Relaxed structures: CuInSSe

In CuInSSe, every In atom was replaced by Al, Sc, Ga or Tl. Each began in the structure of CuInSSe, and the atoms and the lattice relaxed within its symmetry.

CuInSSe (Pmm2), relaxed in r2SCAN (VASP):
{"group": "Pmm2", "cell": {"a": 4.013, "b": 4.032, "c": 5.645}, "sites": [["Cu", "1a", 0, 0, 0.0216], ["In", "1d", 0.5, 0.5, 0.4855], ["S", "1b", 0, 0.5, 0.218], ["Se", "1c", 0.5, 0, 0.7748]]}

CuAlSSe (Pmm2), relaxed in PBEsol (VASP):
{"group": "Pmm2", "cell": {"a": 3.765, "b": 3.833, "c": 5.433}, "sites": [["Al", "1d", 0.5, 0.5, 0.484], ["Cu", "1a", 0, 0, 0.0241], ["S", "1b", 0, 0.5, 0.2424], ["Se", "1c", 0.5, 0, 0.7495]]}

CuScSSe (Pmm2), relaxed in PBEsol (VASP):
{"group": "Pmm2", "cell": {"a": 3.989, "b": 4.057, "c": 5.405}, "sites": [["Cu", "1a", 0, 0, 0.9735], ["S", "1c", 0.5, 0, 0.7746], ["Sc", "1d", 0.5, 0.5, 0.5242], ["Se", "1b", 0, 0.5, 0.2277]]}

CuGaSSe (Pmm2), relaxed in r2SCAN (VASP):
{"group": "Pmm2", "cell": {"a": 3.787, "b": 3.853, "c": 5.518}, "sites": [["Cu", "1a", 0, 0, 0.0227], ["Ga", "1d", 0.5, 0.5, 0.4864], ["S", "1b", 0, 0.5, 0.2402], ["Se", "1c", 0.5, 0, 0.7507]]}

CuGaSSe (Pmm2), relaxed in PBEsol (VASP):
{"group": "Pmm2", "cell": {"a": 3.78, "b": 3.841, "c": 5.463}, "sites": [["Cu", "1a", 0, 0, 0.0227], ["Ga", "1d", 0.5, 0.5, 0.4859], ["S", "1b", 0, 0.5, 0.2368], ["Se", "1c", 0.5, 0, 0.7546]]}

CuTlSSe (Pmm2), relaxed in PBEsol (VASP):
{"group": "Pmm2", "cell": {"a": 4.045, "b": 4.074, "c": 5.694}, "sites": [["Cu", "1a", 0, 0, 0.982], ["S", "1c", 0.5, 0, 0.7982], ["Se", "1b", 0, 0.5, 0.2059], ["Tl", "1d", 0.5, 0.5, 0.5139]]}

CuGaSSe (Pmm2), held on the lattice of CuInSSe, relaxed in r2SCAN (VASP):
{"group": "Pmm2", "cell": {"a": 4.014, "b": 4.033, "c": 5.643}, "sites": [["Cu", "1a", 0, 0, 0.0226], ["Ga", "1d", 0.5, 0.5, 0.4861], ["S", "1b", 0, 0.5, 0.2426], ["Se", "1c", 0.5, 0, 0.7487]]}

CuGaSSe (Pmm2), held on the lattice of CuInSSe, relaxed in PBEsol (VASP):
{"group": "Pmm2", "cell": {"a": 3.993, "b": 4.005, "c": 5.606}, "sites": [["Cu", "1a", 0, 0, 0.0218], ["Ga", "1d", 0.5, 0.5, 0.4858], ["S", "1b", 0, 0.5, 0.238], ["Se", "1c", 0.5, 0, 0.7543]]}
